Relaxed structures: InGaSSe

In a sheet of InGaSSe, every In atom was replaced by K, Ag or Tl. Each began in the structure of InGaSSe, and the atoms and the in-plane lattice relaxed within its symmetry.

A sheet of AgGaSSe, unstable to distortion according to a learned potential, relaxed in PBE (GPAW):
4
Lattice="3.8272 0 0 -1.9136 3.3144 0 0 0 17.8416" pbc="T T F"
Se 0 2.21 6.594
Ag 0 0 7.783
Ga 0 0 10.328
S 0 2.21 11.355

A sheet of AgGaSSe, held on the lattice of InGaSSe, relaxed in PBE (GPAW):
4
Lattice="3.8461 0 0 -1.9231 3.3308 0 0 0 18.0352" pbc="T T F"
Se 0 2.221 6.725
Ag 0 0 7.884
Ga 0 0 10.429
S 0 2.221 11.449
